Relaxed structures: Ge3Si7

In Ge3Si7, every Ge atom was replaced by C or Sn. Each began in the structure of Ge3Si7, and the atoms and the lattice relaxed within its symmetry.

Ge3Si7 (R3m), relaxed in PBEsol (our DFT code):
{"group": "R3m", "cell": {"a": 3.888, "c": 47.581}, "sites": [["Ge", "3a", 0, 0, 0.1005], ["Ge", "3a", 0, 0, 0.299], ["Ge", "3a", 0, 0, 0.3505], ["Si", "3a", 0, 0, 0.151], ["Si", "3a", 0, 0, 0.5003], ["Si", "3a", 0, 0, 0.5498], ["Si", "3a", 0, 0, 0.7008], ["Si", "3a", 0, 0, 0.7501], ["Si", "3a", 0, 0, 0.8993], ["Si", "3a", 0, 0, 0.9486]]}

Ge3Si7 (R3m), relaxed in MS-B86bl (VASP):
{"group": "R3m", "cell": {"a": 3.904, "c": 47.784}, "sites": [["Ge", "3a", 0, 0, 0.1003], ["Ge", "3a", 0, 0, 0.2992], ["Ge", "3a", 0, 0, 0.3508], ["Si", "3a", 0, 0, 0.1508], ["Si", "3a", 0, 0, 0.5002], ["Si", "3a", 0, 0, 0.5497], ["Si", "3a", 0, 0, 0.7009], ["Si", "3a", 0, 0, 0.75], ["Si", "3a", 0, 0, 0.8993], ["Si", "3a", 0, 0, 0.9488]]}

C3Si7 (R3m), unstable to distortion according to a learned potential, relaxed in PBEsol (our DFT code):
{"group": "R3m", "cell": {"a": 3.046, "c": 49.031}, "sites": [["C", "3a", 0, 0, 0.0888], ["C", "3a", 0, 0, 0.3141], ["C", "3a", 0, 0, 0.3467], ["Si", "3a", 0, 0, 0.1277], ["Si", "3a", 0, 0, 0.4988], ["Si", "3a", 0, 0, 0.5513], ["Si", "3a", 0, 0, 0.694], ["Si", "3a", 0, 0, 0.7425], ["Si", "3a", 0, 0, 0.9191], ["Si", "3a", 0, 0, 0.9672]]}

C3Si7 (R3m), unstable to distortion according to a learned potential, relaxed in MS-B86bl (VASP):
{"group": "R3m", "cell": {"a": 3.06, "c": 49.033}, "sites": [["C", "3a", 0, 0, 0.0889], ["C", "3a", 0, 0, 0.3137], ["C", "3a", 0, 0, 0.3468], ["Si", "3a", 0, 0, 0.1279], ["Si", "3a", 0, 0, 0.4993], ["Si", "3a", 0, 0, 0.5512], ["Si", "3a", 0, 0, 0.6939], ["Si", "3a", 0, 0, 0.7426], ["Si", "3a", 0, 0, 0.9188], ["Si", "3a", 0, 0, 0.9669]]}

C3Si7 (R3m), unstable to distortion according to a learned potential, relaxed in HSE06 (our DFT code) (doubtful: this method may have relaxed the cell to another structure than the given one):
{"group": "R3m", "cell": {"a": 3.109, "c": 51.073}, "sites": [["C", "3a", 0, 0, 0.6521], ["C", "3a", 0, 0, 0.6837], ["C", "3a", 0, 0, 0.9138], ["Si", "3a", 0, 0, 0.0297], ["Si", "3a", 0, 0, 0.0757], ["Si", "3a", 0, 0, 0.2593], ["Si", "3a", 0, 0, 0.3059], ["Si", "3a", 0, 0, 0.4396], ["Si", "3a", 0, 0, 0.5133], ["Si", "3a", 0, 0, 0.8769]]}

Sn3Si7 (R3m), relaxed in r2SCAN (our DFT code):
{"group": "R3m", "cell": {"a": 4.09, "c": 50.204}, "sites": [["Si", "3a", 0, 0, 0.1546], ["Si", "3a", 0, 0, 0.502], ["Si", "3a", 0, 0, 0.5491], ["Si", "3a", 0, 0, 0.7039], ["Si", "3a", 0, 0, 0.7505], ["Si", "3a", 0, 0, 0.8965], ["Si", "3a", 0, 0, 0.9433], ["Sn", "3a", 0, 0, 0.1027], ["Sn", "3a", 0, 0, 0.2956], ["Sn", "3a", 0, 0, 0.3517]]}

Sn3Si7 (R3m), relaxed in MS-B86bl (VASP):
{"group": "R3m", "cell": {"a": 4.099, "c": 50.405}, "sites": [["Si", "3a", 0, 0, 0.1546], ["Si", "3a", 0, 0, 0.5021], ["Si", "3a", 0, 0, 0.5491], ["Si", "3a", 0, 0, 0.7039], ["Si", "3a", 0, 0, 0.7504], ["Si", "3a", 0, 0, 0.8966], ["Si", "3a", 0, 0, 0.9434], ["Sn", "3a", 0, 0, 0.1027], ["Sn", "3a", 0, 0, 0.2957], ["Sn", "3a", 0, 0, 0.3516]]}

Sn3Si7 (R3m), relaxed in HSE06 (our DFT code):
{"group": "R3m", "cell": {"a": 4.085, "c": 50.138}, "sites": [["Si", "3a", 0, 0, 0.1546], ["Si", "3a", 0, 0, 0.502], ["Si", "3a", 0, 0, 0.5491], ["Si", "3a", 0, 0, 0.7039], ["Si", "3a", 0, 0, 0.7505], ["Si", "3a", 0, 0, 0.8966], ["Si", "3a", 0, 0, 0.9434], ["Sn", "3a", 0, 0, 0.1027], ["Sn", "3a", 0, 0, 0.2956], ["Sn", "3a", 0, 0, 0.3517]]}

Sn3Si7 (R3m), held on the lattice of Ge3Si7, relaxed in PBEsol (our DFT code):
{"group": "R3m", "cell": {"a": 3.889, "c": 47.557}, "sites": [["Si", "3a", 0, 0, 0.1564], ["Si", "3a", 0, 0, 0.5018], ["Si", "3a", 0, 0, 0.5494], ["Si", "3a", 0, 0, 0.7042], ["Si", "3a", 0, 0, 0.7509], ["Si", "3a", 0, 0, 0.8949], ["Si", "3a", 0, 0, 0.9421], ["Sn", "3a", 0, 0, 0.1044], ["Sn", "3a", 0, 0, 0.2951], ["Sn", "3a", 0, 0, 0.3508]]}

Sn3Si7 (R3m), held on the lattice of Ge3Si7, relaxed in r2SCAN (our DFT code):
{"group": "R3m", "cell": {"a": 3.894, "c": 47.634}, "sites": [["Si", "3a", 0, 0, 0.1558], ["Si", "3a", 0, 0, 0.5018], ["Si", "3a", 0, 0, 0.5493], ["Si", "3a", 0, 0, 0.7041], ["Si", "3a", 0, 0, 0.7508], ["Si", "3a", 0, 0, 0.8954], ["Si", "3a", 0, 0, 0.9426], ["Sn", "3a", 0, 0, 0.1039], ["Sn", "3a", 0, 0, 0.2954], ["Sn", "3a", 0, 0, 0.3511]]}

Sn3Si7 (R3m), held on the lattice of Ge3Si7, relaxed in MS-B86bl (VASP):
{"group": "R3m", "cell": {"a": 3.904, "c": 47.782}, "sites": [["Si", "3a", 0, 0, 0.1557], ["Si", "3a", 0, 0, 0.5018], ["Si", "3a", 0, 0, 0.5493], ["Si", "3a", 0, 0, 0.704], ["Si", "3a", 0, 0, 0.7507], ["Si", "3a", 0, 0, 0.8955], ["Si", "3a", 0, 0, 0.9427], ["Sn", "3a", 0, 0, 0.1038], ["Sn", "3a", 0, 0, 0.2955], ["Sn", "3a", 0, 0, 0.351]]}

Sn3Si7 (R3m), held on the lattice of Ge3Si7, relaxed in HSE06 (our DFT code):
{"group": "R3m", "cell": {"a": 3.895, "c": 47.647}, "sites": [["Si", "3a", 0, 0, 0.0572], ["Si", "3a", 0, 0, 0.1044], ["Si", "3a", 0, 0, 0.2493], ["Si", "3a", 0, 0, 0.296], ["Si", "3a", 0, 0, 0.4507], ["Si", "3a", 0, 0, 0.4982], ["Si", "3a", 0, 0, 0.8445], ["Sn", "3a", 0, 0, 0.6488], ["Sn", "3a", 0, 0, 0.7045], ["Sn", "3a", 0, 0, 0.8964]]}
